Relaxed structures: ZrHfN2

In ZrHfN2, a fraction x of the Hf atoms was replaced by Cr. Every composition used one cell of 12 atoms with 3 of these sites, and the atoms and the lattice relaxed.

ZrCrN2 (P-6m2), spin-polarized, relaxed in PBEsol (VASP):
{"group": "P-6m2", "cell": {"a": 2.999, "c": 5.158}, "sites": [["Cr", "1f", "2/3", "1/3", 0.5], ["N", "2h", "1/3", "2/3", 0.2709], ["Zr", "1a", 0, 0, 0]]}
